Relaxed structures: B2PAs

In B2PAs, every As atom was replaced by N or Sb. Each began in the structure of B2PAs, and the atoms and the lattice relaxed within its symmetry.

B2PAs (I-42d), relaxed in vdW-DF2 (VASP):
{"group": "I-42d", "cell": {"a": 4.752, "c": 9.48}, "sites": [["As", "4a", 0, 0, 0], ["B", "8d", 0.2279, 0.75, 0.625], ["P", "4b", 0, 0, 0.5]]}

B2PAs (I-42d), relaxed in LDA (Quantum ESPRESSO):
{"group": "I-42d", "cell": {"a": 4.62, "c": 9.226}, "sites": [["As", "4a", 0, 0, 0], ["B", "8d", 0.2305, 0.75, 0.625], ["P", "4b", 0, 0, 0.5]]}

B2PN (I-42d), relaxed in vdW-DF2 (VASP):
{"group": "I-42d", "cell": {"a": 4.172, "c": 8.257}, "sites": [["B", "8d", 0.195, 0.75, 0.125], ["N", "4a", 0, 0, 0], ["P", "4b", 0, 0, 0.5]]}

B2PSb (I-42d), relaxed in r2SCAN (VASP):
{"group": "I-42d", "cell": {"a": 4.901, "c": 9.662}, "sites": [["B", "8d", 0.1994, 0.75, 0.625], ["P", "4b", 0, 0, 0.5], ["Sb", "4a", 0, 0, 0]]}

B2PSb (I-42d), relaxed in vdW-DF2 (VASP):
{"group": "I-42d", "cell": {"a": 5.005, "c": 9.848}, "sites": [["B", "8d", 0.1981, 0.75, 0.625], ["P", "4b", 0, 0, 0.5], ["Sb", "4a", 0, 0, 0]]}

B2PSb (I-42d), relaxed in LDA (Quantum ESPRESSO):
{"group": "I-42d", "cell": {"a": 4.846, "c": 9.561}, "sites": [["B", "8d", 0.2, 0.75, 0.625], ["P", "4b", 0, 0, 0.5], ["Sb", "4a", 0, 0, 0]]}

B2PSb (I-42d), held on the lattice of B2PAs, relaxed in r2SCAN (VASP):
{"group": "I-42d", "cell": {"a": 4.659, "c": 9.302}, "sites": [["B", "8d", 0.1976, 0.75, 0.625], ["P", "4b", 0, 0, 0.5], ["Sb", "4a", 0, 0, 0]]}

B2PSb (I-42d), held on the lattice of B2PAs, relaxed in vdW-DF2 (VASP):
{"group": "I-42d", "cell": {"a": 4.752, "c": 9.479}, "sites": [["B", "8d", 0.1964, 0.75, 0.625], ["P", "4b", 0, 0, 0.5], ["Sb", "4a", 0, 0, 0]]}

B2PSb (I-42d), held on the lattice of B2PAs, relaxed in LDA (Quantum ESPRESSO):
{"group": "I-42d", "cell": {"a": 4.62, "c": 9.226}, "sites": [["B", "8d", 0.1985, 0.75, 0.625], ["P", "4b", 0, 0, 0.5], ["Sb", "4a", 0, 0, 0]]}
